Relaxed structures: Au4AgSn3

In Au4AgSn3, every Ag atom was replaced by Cu, Pd or In. Each began in the structure of Au4AgSn3, and the atoms and the lattice relaxed within its symmetry.

Au4AgSn3 (Pmm2), relaxed in optPBE-vdW (VASP):
{"group": "Pmm2", "cell": {"a": 4.414, "b": 5.814, "c": 7.317}, "sites": [["Ag", "1a", 0, 0, 0.6592], ["Au", "2g", 0, 0.2505, 0.998], ["Au", "2h", 0.5, 0.2454, 0.5026], ["Sn", "1b", 0, 0.5, 0.3461], ["Sn", "1c", 0.5, 0, 0.1588], ["Sn", "1d", 0.5, 0.5, 0.8347]]}

Au4AgSn3 (Pmm2), relaxed in r2SCAN+SOC (our DFT code):
{"group": "Pmm2", "cell": {"a": 4.296, "b": 5.604, "c": 7.316}, "sites": [["Ag", "1a", 0, 0, 0.6648], ["Au", "2g", 0, 0.2513, 0.0004], ["Au", "2h", 0.5, 0.2465, 0.4998], ["Sn", "1b", 0, 0.5, 0.3434], ["Sn", "1c", 0.5, 0, 0.1618], ["Sn", "1d", 0.5, 0.5, 0.8295]]}

Au4AgSn3 (Pmm2), relaxed in LDA (SIESTA) (doubtful: it relaxed to a cell whose proportions differ from the given one's by over 8%):
{"group": "Pmm2", "cell": {"a": 4.416, "b": 5.623, "c": 6.845}, "sites": [["Ag", "1a", 0, 0, 0.6434], ["Au", "2g", 0, 0.2496, 0.9952], ["Au", "2h", 0.5, 0.2451, 0.5047], ["Sn", "1b", 0, 0.5, 0.3605], ["Sn", "1c", 0.5, 0, 0.1486], ["Sn", "1d", 0.5, 0.5, 0.8479]]}

Au4CuSn3 (Pmm2), relaxed in PBEsol (our DFT code) (doubtful: two programs disagree under PBEsol):
{"group": "Pmm2", "cell": {"a": 4.296, "b": 5.669, "c": 6.867}, "sites": [["Au", "2g", 0, 0.2456, 0.9847], ["Au", "2h", 0.5, 0.2399, 0.5141], ["Cu", "1a", 0, 0, 0.6465], ["Sn", "1b", 0, 0.5, 0.3533], ["Sn", "1c", 0.5, 0, 0.1571], ["Sn", "1d", 0.5, 0.5, 0.8455]]}

Au4CuSn3 (Pmm2), relaxed in optPBE-vdW (VASP):
{"group": "Pmm2", "cell": {"a": 4.374, "b": 5.917, "c": 6.964}, "sites": [["Au", "2g", 0, 0.2444, 0.984], ["Au", "2h", 0.5, 0.237, 0.515], ["Cu", "1a", 0, 0, 0.6464], ["Sn", "1b", 0, 0.5, 0.3543], ["Sn", "1c", 0.5, 0, 0.1558], ["Sn", "1d", 0.5, 0.5, 0.8454]]}

Au4CuSn3 (Pmm2), relaxed in r2SCAN+SOC (our DFT code):
{"group": "Pmm2", "cell": {"a": 4.251, "b": 5.631, "c": 7.09}, "sites": [["Au", "2g", 0, 0.247, 0.9881], ["Au", "2h", 0.5, 0.2405, 0.5113], ["Cu", "1a", 0, 0, 0.6566], ["Sn", "1b", 0, 0.5, 0.3475], ["Sn", "1c", 0.5, 0, 0.1618], ["Sn", "1d", 0.5, 0.5, 0.8354]]}

Au4CuSn3 (Pmm2), relaxed in HSE06 (our DFT code):
{"group": "Pmm2", "cell": {"a": 4.266, "b": 5.643, "c": 7.138}, "sites": [["Au", "2g", 0, 0.2477, 0.9908], ["Au", "2h", 0.5, 0.242, 0.509], ["Cu", "1a", 0, 0, 0.6569], ["Sn", "1b", 0, 0.5, 0.3467], ["Sn", "1c", 0.5, 0, 0.162], ["Sn", "1d", 0.5, 0.5, 0.8349]]}

Au4CuSn3 (Pmm2), relaxed in LDA (SIESTA) (doubtful: it relaxed to a cell whose proportions differ from the given one's by over 8%):
{"group": "Pmm2", "cell": {"a": 4.35, "b": 5.819, "c": 6.414}, "sites": [["Au", "2g", 0, 0.2408, 0.972], ["Au", "2h", 0.5, 0.2366, 0.5247], ["Cu", "1a", 0, 0, 0.619], ["Sn", "1b", 0, 0.5, 0.3703], ["Sn", "1c", 0.5, 0, 0.1469], ["Sn", "1d", 0.5, 0.5, 0.8703]]}

Au4PdSn3 (Pmm2), unstable to distortion according to a learned potential, relaxed in PBEsol (our DFT code) (doubtful: two programs disagree under PBEsol):
{"group": "Pmm2", "cell": {"a": 4.386, "b": 5.627, "c": 6.858}, "sites": [["Au", "2g", 0, 0.2498, 0.9932], ["Au", "2h", 0.5, 0.2444, 0.5057], ["Pd", "1a", 0, 0, 0.6434], ["Sn", "1b", 0, 0.5, 0.3629], ["Sn", "1c", 0.5, 0, 0.1493], ["Sn", "1d", 0.5, 0.5, 0.8467]]}

Au4PdSn3 (Pmm2), unstable to distortion according to a learned potential, relaxed in optPBE-vdW (VASP):
{"group": "Pmm2", "cell": {"a": 4.493, "b": 5.849, "c": 6.937}, "sites": [["Au", "2g", 0, 0.2491, 0.9919], ["Au", "2h", 0.5, 0.2426, 0.507], ["Pd", "1a", 0, 0, 0.6408], ["Sn", "1b", 0, 0.5, 0.3656], ["Sn", "1c", 0.5, 0, 0.147], ["Sn", "1d", 0.5, 0.5, 0.849]]}

Au4PdSn3 (Pmm2), unstable to distortion according to a learned potential, relaxed in r2SCAN+SOC (our DFT code):
{"group": "Pmm2", "cell": {"a": 4.311, "b": 5.666, "c": 7.039}, "sites": [["Au", "2g", 0, 0.2507, 0.9955], ["Au", "2h", 0.5, 0.2442, 0.504], ["Pd", "1a", 0, 0, 0.654], ["Sn", "1b", 0, 0.5, 0.3546], ["Sn", "1c", 0.5, 0, 0.1556], ["Sn", "1d", 0.5, 0.5, 0.8368]]}

Au4PdSn3 (Pmm2), unstable to distortion according to a learned potential, relaxed in HSE06 (our DFT code):
{"group": "Pmm2", "cell": {"a": 4.474, "b": 5.713, "c": 6.767}, "sites": [["Au", "2g", 0, 0.25, 0.9939], ["Au", "2h", 0.5, 0.2454, 0.5047], ["Pd", "1a", 0, 0, 0.6318], ["Sn", "1b", 0, 0.5, 0.3743], ["Sn", "1c", 0.5, 0, 0.1428], ["Sn", "1d", 0.5, 0.5, 0.8538]]}

Au4PdSn3 (Pmm2), unstable to distortion according to a learned potential, relaxed in LDA (SIESTA) (doubtful: it relaxed to a cell whose proportions differ from the given one's by over 8%):
{"group": "Pmm2", "cell": {"a": 4.518, "b": 5.612, "c": 6.51}, "sites": [["Au", "2g", 0, 0.2474, 0.9863], ["Au", "2h", 0.5, 0.2436, 0.5116], ["Pd", "1a", 0, 0, 0.6186], ["Sn", "1b", 0, 0.5, 0.3803], ["Sn", "1c", 0.5, 0, 0.1377], ["Sn", "1d", 0.5, 0.5, 0.8676]]}

Au4InSn3 (Pmm2), relaxed in PBEsol (our DFT code) (doubtful: two programs disagree under PBEsol):
{"group": "Pmm2", "cell": {"a": 4.3, "b": 5.584, "c": 7.413}, "sites": [["Au", "2g", 0, 0.2502, 0], ["Au", "2h", 0.5, 0.2489, 0.5], ["In", "1a", 0, 0, 0.6667], ["Sn", "1b", 0, 0.5, 0.3355], ["Sn", "1c", 0.5, 0, 0.1658], ["Sn", "1d", 0.5, 0.5, 0.832]]}

Au4InSn3 (Pmm2), relaxed in optPBE-vdW (VASP):
{"group": "Pmm2", "cell": {"a": 4.413, "b": 5.783, "c": 7.557}, "sites": [["Au", "2g", 0, 0.2503, 0.0001], ["Au", "2h", 0.5, 0.2487, 0.5], ["In", "1a", 0, 0, 0.6656], ["Sn", "1b", 0, 0.5, 0.3362], ["Sn", "1c", 0.5, 0, 0.165], ["Sn", "1d", 0.5, 0.5, 0.833]]}

Au4InSn3 (Pmm2), relaxed in r2SCAN+SOC (our DFT code):
{"group": "Pmm2", "cell": {"a": 4.305, "b": 5.59, "c": 7.458}, "sites": [["Au", "2g", 0, 0.2503, 0.0001], ["Au", "2h", 0.5, 0.2488, 0.4999], ["In", "1a", 0, 0, 0.6675], ["Sn", "1b", 0, 0.5, 0.3352], ["Sn", "1c", 0.5, 0, 0.1662], ["Sn", "1d", 0.5, 0.5, 0.831]]}

Au4InSn3 (Pmm2), relaxed in HSE06 (our DFT code):
{"group": "Pmm2", "cell": {"a": 4.184, "b": 5.617, "c": 7.702}, "sites": [["Au", "2g", 0, 0.2507, 0.0006], ["Au", "2h", 0.5, 0.2488, 0.4997], ["In", "1a", 0, 0, 0.6778], ["Sn", "1b", 0, 0.5, 0.3246], ["Sn", "1c", 0.5, 0, 0.1756], ["Sn", "1d", 0.5, 0.5, 0.8213]]}

Au4InSn3 (Pmm2), relaxed in LDA (SIESTA):
{"group": "Pmm2", "cell": {"a": 4.275, "b": 5.563, "c": 7.367}, "sites": [["Au", "2g", 0, 0.25, 0.9994], ["Au", "2h", 0.5, 0.2487, 0.5006], ["In", "1a", 0, 0, 0.6665], ["Sn", "1b", 0, 0.5, 0.3353], ["Sn", "1c", 0.5, 0, 0.1656], ["Sn", "1d", 0.5, 0.5, 0.8325]]}

Au4InSn3 (Pmm2), held on the lattice of Au4AgSn3, relaxed in r2SCAN (our DFT code) (doubtful: two programs disagree under PBEsol):
{"group": "Pmm2", "cell": {"a": 4.319, "b": 5.656, "c": 7.276}, "sites": [["Au", "2g", 0, 0.2504, 0.0003], ["Au", "2h", 0.5, 0.2487, 0.4998], ["In", "1a", 0, 0, 0.6632], ["Sn", "1b", 0, 0.5, 0.3394], ["Sn", "1c", 0.5, 0, 0.1621], ["Sn", "1d", 0.5, 0.5, 0.835]]}

Au4InSn3 (Pmm2), held on the lattice of Au4AgSn3, relaxed in PBEsol (our DFT code) (doubtful: two programs disagree under PBEsol):
{"group": "Pmm2", "cell": {"a": 4.288, "b": 5.593, "c": 7.239}, "sites": [["Au", "2g", 0, 0.2503, 0.0002], ["Au", "2h", 0.5, 0.2489, 0.4999], ["In", "1a", 0, 0, 0.6633], ["Sn", "1b", 0, 0.5, 0.339], ["Sn", "1c", 0.5, 0, 0.1625], ["Sn", "1d", 0.5, 0.5, 0.835]]}

Au4InSn3 (Pmm2), held on the lattice of Au4AgSn3, relaxed in optPBE-vdW (VASP):
{"group": "Pmm2", "cell": {"a": 4.411, "b": 5.812, "c": 7.326}, "sites": [["Au", "2g", 0, 0.2505, 0.0003], ["Au", "2h", 0.5, 0.2486, 0.4999], ["In", "1a", 0, 0, 0.6611], ["Sn", "1b", 0, 0.5, 0.341], ["Sn", "1c", 0.5, 0, 0.1603], ["Sn", "1d", 0.5, 0.5, 0.8372]]}

Au4InSn3 (Pmm2), held on the lattice of Au4AgSn3, relaxed in r2SCAN+SOC (our DFT code):
{"group": "Pmm2", "cell": {"a": 4.297, "b": 5.604, "c": 7.314}, "sites": [["Au", "2g", 0, 0.2504, 0.0004], ["Au", "2h", 0.5, 0.2488, 0.4997], ["In", "1a", 0, 0, 0.6648], ["Sn", "1b", 0, 0.5, 0.338], ["Sn", "1c", 0.5, 0, 0.1635], ["Sn", "1d", 0.5, 0.5, 0.8335]]}

Au4InSn3 (Pmm2), held on the lattice of Au4AgSn3, relaxed in HSE06 (our DFT code):
{"group": "Pmm2", "cell": {"a": 4.315, "b": 5.649, "c": 7.288}, "sites": [["Au", "2g", 0, 0.2504, 0.0006], ["Au", "2h", 0.5, 0.2489, 0.4997], ["In", "1a", 0, 0, 0.6634], ["Sn", "1b", 0, 0.5, 0.3391], ["Sn", "1c", 0.5, 0, 0.1623], ["Sn", "1d", 0.5, 0.5, 0.8348]]}

Au4InSn3 (Pmm2), held on the lattice of Au4AgSn3, relaxed in LDA (SIESTA) (doubtful: it relaxed to a cell whose proportions differ from the given one's by over 8%):
{"group": "Pmm2", "cell": {"a": 4.415, "b": 5.623, "c": 6.845}, "sites": [["Au", "2g", 0, 0.25, 0.9995], ["Au", "2h", 0.5, 0.2486, 0.5007], ["In", "1a", 0, 0, 0.6476], ["Sn", "1b", 0, 0.5, 0.354], ["Sn", "1c", 0.5, 0, 0.1481], ["Sn", "1d", 0.5, 0.5, 0.8498]]}
